Relaxed structures: La2ZrPd9

One point defect at a time was put into La2ZrPd9: Pd vacancy (site 4 of 4); La vacancy; Zr-on-La antisite. The perfect cell has 24 atoms. Its lattice was held, and the atoms relaxed.

La2ZrPd9 (P4/mmm), relaxed in r2SCAN (VASP):
{"group": "P4/mmm", "cell": {"a": 4.131, "c": 12.435}, "sites": [["La", "2g", 0, 0, 0.3299], ["Pd", "1c", 0.5, 0.5, 0], ["Pd", "2e", 0, 0.5, 0.5], ["Pd", "2h", 0.5, 0.5, 0.3261], ["Pd", "4i", 0, 0.5, 0.1527], ["Zr", "1a", 0, 0, 0]]}

La2ZrPd9 (P4/mmm), relaxed in PBEsol (VASP):
{"group": "P4/mmm", "cell": {"a": 4.085, "c": 12.298}, "sites": [["La", "2g", 0, 0, 0.3302], ["Pd", "1c", 0.5, 0.5, 0], ["Pd", "2e", 0, 0.5, 0.5], ["Pd", "2h", 0.5, 0.5, 0.3266], ["Pd", "4i", 0, 0.5, 0.154], ["Zr", "1a", 0, 0, 0]]}

A neutral Pd vacancy (site 4 of 4) in La2ZrPd9 (P4/mmm), 24-atom cell, relaxed in r2SCAN (VASP):
23
Lattice="-4.1315 4.1315 0 -4.1315 -4.1315 0 4.1315 0 12.435" pbc="T T T"
Zr -4.131 -4.115 0.002
Pd -6.154 -2.066 0.041
Pd -2.109 -2.066 0.041
Zr -4.131 -0.016 0.002
Pd -6.197 0 1.902
Pd -2.066 0 1.902
Pd -4.131 2.066 1.896
La -4.131 -0.092 4.034
La 0 0.092 4.034
Pd -1.987 -2.066 4.07
Pd -2.145 2.066 4.07
Pd -4.131 -2.066 6.205
Pd -6.197 0 6.188
Pd -2.066 0 6.188
Pd -4.131 2.066 6.199
La -4.131 0.005 8.318
La 0 -0.005 8.318
Pd -2.067 -2.066 8.388
Pd -2.064 2.066 8.388
Pd 0 -2.066 10.55
Pd -2.066 0 10.563
Pd 2.066 0 10.563
Pd 0 2.066 10.574

A neutral Pd vacancy (site 4 of 4) in La2ZrPd9 (P4/mmm), 24-atom cell, relaxed in PBEsol (VASP):
23
Lattice="-4.085 4.085 0 -4.085 -4.085 0 4.085 0 12.298" pbc="T T T"
Zr -4.085 -4.067 0.007
Pd -6.094 -2.042 0.037
Pd -2.076 -2.042 0.037
Zr -4.085 -0.018 0.007
Pd -6.127 0 1.897
Pd -2.043 0 1.897
Pd -4.085 2.042 1.891
Pd -1.964 -2.042 4.031
La -4.085 -0.095 3.992
La 0 0.095 3.992
Pd -2.121 2.042 4.031
Pd -4.085 -2.042 6.14
Pd -6.127 0 6.121
Pd -2.042 0 6.121
Pd -4.085 2.042 6.132
La -4.085 0.005 8.225
La 0 -0.005 8.225
Pd -2.044 -2.042 8.29
Pd -2.041 2.042 8.29
Pd 0 -2.042 10.421
Pd -2.043 0 10.432
Pd 2.042 0 10.432
Pd 0 2.042 10.44

A neutral La vacancy in La2ZrPd9 (P4/mmm), 24-atom cell, relaxed in r2SCAN (VASP):
{"group": "I4mm", "cell": {"a": 5.843, "c": 24.87}, "sites": [["La", "2a", 0, 0, 0.3336], ["La", "2a", 0, 0, 0.6651], ["La", "2a", 0, 0, 0.8305], ["Pd", "4b", 0, 0.5, 0.0016], ["Pd", "4b", 0, 0.5, 0.1628], ["Pd", "4b", 0, 0.5, 0.3361], ["Pd", "8c", 0.2404, 0.2404, 0.2461], ["Pd", "8c", 0.2432, 0.2432, 0.0789], ["Pd", "8c", 0.2497, 0.2497, 0.4244], ["Zr", "2a", 0, 0, 0.0012], ["Zr", "2a", 0, 0, 0.5058]]}

A neutral La vacancy in La2ZrPd9 (P4/mmm), 24-atom cell, relaxed in PBEsol (VASP):
{"group": "I4mm", "cell": {"a": 5.777, "c": 24.596}, "sites": [["La", "2a", 0, 0, 0.3336], ["La", "2a", 0, 0, 0.665], ["La", "2a", 0, 0, 0.8306], ["Pd", "4b", 0, 0.5, 0.0017], ["Pd", "4b", 0, 0.5, 0.163], ["Pd", "4b", 0, 0.5, 0.3359], ["Pd", "8c", 0.2407, 0.2407, 0.246], ["Pd", "8c", 0.2433, 0.2433, 0.0797], ["Pd", "8c", 0.2497, 0.2497, 0.4238], ["Zr", "2a", 0, 0, 0.0013], ["Zr", "2a", 0, 0, 0.5054]]}

A neutral Zr-on-La antisite in La2ZrPd9 (P4/mmm), 24-atom cell, relaxed in r2SCAN (VASP):
{"group": "I4mm", "cell": {"a": 5.843, "c": 24.87}, "sites": [["La", "2a", 0, 0, 0.3345], ["La", "2a", 0, 0, 0.6642], ["La", "2a", 0, 0, 0.8338], ["Pd", "4b", 0, 0.5, 0.002], ["Pd", "4b", 0, 0.5, 0.1629], ["Pd", "4b", 0, 0.5, 0.3351], ["Pd", "8c", 0.2433, 0.2433, 0.0799], ["Pd", "8c", 0.2435, 0.2435, 0.2459], ["Pd", "8c", 0.2499, 0.2499, 0.9242], ["Zr", "2a", 0, 0, 0.001], ["Zr", "2a", 0, 0, 0.1652], ["Zr", "2a", 0, 0, 0.5012]]}

A neutral Zr-on-La antisite in La2ZrPd9 (P4/mmm), 24-atom cell, relaxed in PBEsol (VASP):
{"group": "I4mm", "cell": {"a": 5.777, "c": 24.596}, "sites": [["La", "2a", 0, 0, 0.3344], ["La", "2a", 0, 0, 0.6645], ["La", "2a", 0, 0, 0.8338], ["Pd", "4b", 0, 0.5, 0.0019], ["Pd", "4b", 0, 0.5, 0.1632], ["Pd", "4b", 0, 0.5, 0.335], ["Pd", "8c", 0.244, 0.244, 0.0802], ["Pd", "8c", 0.2443, 0.2443, 0.2463], ["Pd", "8c", 0.2499, 0.2499, 0.9235], ["Zr", "2a", 0, 0, 0.0009], ["Zr", "2a", 0, 0, 0.1654], ["Zr", "2a", 0, 0, 0.501]]}
